Relaxed structures: Ba2SbNbTe6

In Ba2SbNbTe6, every Ba atom was replaced by Ca, Sr or Pb. Each began in the structure of Ba2SbNbTe6, and the atoms and the lattice relaxed within its symmetry.

Pb2SbNbTe6 (P-3m1), held on the lattice of Ba2SbNbTe6, relaxed in PBEsol (Quantum ESPRESSO):
{"group": "P-3m1", "cell": {"a": 7.53, "c": 6.819}, "sites": [["Nb", "1a", 0, 0, 0], ["Pb", "2d", "1/3", "2/3", 0.865], ["Sb", "1b", 0, 0, 0.5], ["Te", "6i", 0.1789, 0.3579, 0.2279]]}
